Tetragonal ScZr2 from first principles

ScZr2 was derived from HfZr2 (I4/mmm) by replacing Hf by Sc.

How was it computed?
r2SCAN: meta-GGA DFT (our DFT code), gave the structure
PBEsol: plane-wave DFT (our DFT code), relaxed for itself

Computing times, on virtual CPUs of a shared AMD EPYC server
Method | k-points | One run
r2SCAN (our DFT code) | 11×11×11 | 34 s on 1 CPU
PBEsol (our DFT code) | 11×11×11 | 24 s on 1 CPU
r2SCAN+SOC (our DFT code) | 11×11×11 | 57 s on 1 CPU
HSE06 (our DFT code) | 9×9×9 | 38 s on 4 CPUs
RPA@r2SCAN (VASP) | n/a | not given
One run is the wall time to compute the 3-atom cell from scratch, at fixed geometry with those k-points, plus any analysis of its bands, orbitals and charges, which differs between methods. The RPA's time for a cell covers about twenty starts of its program, on the primitive cell and several k-meshes, which count as one run.

The plasma energy is the unscreened one, from the bands' slopes on the Fermi surface, which was sampled on a fine grid of its own, and not on the k-mesh. It is not the plasmon's energy, which is shifted by transitions between bands. Among metals that have been measured, Drude fits to optical data mostly come within 10% of such values for simple and noble metals. They are up to about 40% lower for transition metals and their compounds, and lower still for strongly correlated ones. The mean over directions is a root mean square. The product ρλ of resistivity and mean free path follows from the Fermi surface alone, which was sampled on a fine grid of its own, and not on the k-mesh. It assumes one mean free path λ for all electrons, and gives neither ρ nor λ by itself. The smaller it is, the less resistivity a thin film's or wire's surfaces add. As a guide to real films it is rough: among metals that have been measured, fits to resistivity against thickness match it for some, and are larger for most, at times tenfold. The mean over directions is a harmonic one.

Where are the atoms?
The crystal is tetragonal, I4/mmm (No. 139), with a = 3.156 Å, c = 14.246 Å. Its sites are Zr 4e (0, 0, 0.3303); Sc 2a (0, 0, 0).

What does the calculation predict?
Method | Formation energy (eV/atom) | Volume per atom (Å³) | Drude plasma energy (mean over directions), in eV | Resistivity times mean free path, ρλ (mean over directions), in 10⁻¹⁶ Ω m²
r2SCAN | 0.054 | 23.65 | 3.86 | 9.96
PBEsol | 0.032 | 22.47 | 4.08 | 9.58

It has no band gap in r2SCAN, and the states at the Fermi level are mainly Zr d and Sc d. It has none in HSE06 either.

What is known of its stability?
At 0 K, r2SCAN finds no imaginary vibration in a supercell of 192 atoms. In r2SCAN it is unstable against its elements. The RPA's numerical error is about 5 meV per atom in a crystal with a clear gap and 15 in one without, or at times three times that, so it doesn't resolve smaller differences. In RPA@r2SCAN (VASP), at the r2SCAN geometry, this crystal's formation energy from the elements is 0.055 eV/atom.